Computed properties of Ba6ScAl3O12 (Amm2)

Ba6ScAl3O12 was derived from Ba3In2O6 (I4/mmm) by replacing In by Al, then replacing 25% of the Al by Sc in an ordered pattern.

How was it computed?
The geometry is from r2SCAN (VASP, 520 eV cutoff) under symmetry constraints. Single-point runs followed with the hybrid HSE06 (VASP). Values from PBEsol (Quantum ESPRESSO) follow a separate relaxation.

Computing times, on virtual CPUs of a shared AMD EPYC server
Method | k-points | One run
r2SCAN (VASP) | 4×4×4 | not given
PBEsol (Quantum ESPRESSO) | 4×4×4 | 5 min on 8 CPUs
HSE06 (VASP) | 2×2×2 | not given
One run is the wall time to compute the 22-atom cell from scratch, at fixed geometry with those k-points, plus any analysis of its bands, orbitals and charges, which differs between methods.

A machine-learned potential finds that this structure, once disturbed, distorts and gains at least 97 meV per atom.

What does the calculation predict?
Method | Band gap (eV) | Formation energy (eV/atom) | Volume per atom (Å³) | Harmonic-mean electron mass (m_e)
r2SCAN | 1.81 | −3.139 | 15.26 | 0.915
HSE06 | 2.86 | n/a | n/a | n/a
PBEsol | 1.48 | −2.917 | 15.10 | n/a

In r2SCAN the gap is direct in this ordered cell; the valence edge is mainly O p; the conduction edge is mainly O p and Ba d.

What is known of its stability?
At 0 K, the machine-learned potential SevenNet-0 finds it unstable, with imaginary vibration at the zone centre (down to 243i cm⁻¹).

Where are the atoms?
data_Ba6ScAl3O12
_symmetry_space_group_name_H-M 'Amm2'
_symmetry_Int_Tables_number 38
_cell_length_a 5.566
_cell_length_b 5.567
_cell_length_c 21.669
_cell_angle_alpha 90
_cell_angle_beta 90
_cell_angle_gamma 90
loop_
_atom_site_label
_atom_site_fract_x
_atom_site_fract_y
_atom_site_fract_z
O1 0 0 0.3068
O2 0.5 0 0.8113
O3 0.5 0 0.1876
O4 0 0 0.6879
O5 0.2498 0.2504 0.0882
O6 0.2626 0.2626 0.4131
Sc1 0 0 0.3974
Al1 0.5 0 0.8954
Al2 0.5 0 0.1053
Al3 0 0 0.6055
Ba1 0 0 0.0004
Ba2 0.5 0 0.5007
Ba3 0 0 0.1809
Ba4 0.5 0 0.6827
Ba5 0.5 0 0.3164
Ba6 0 0 0.8164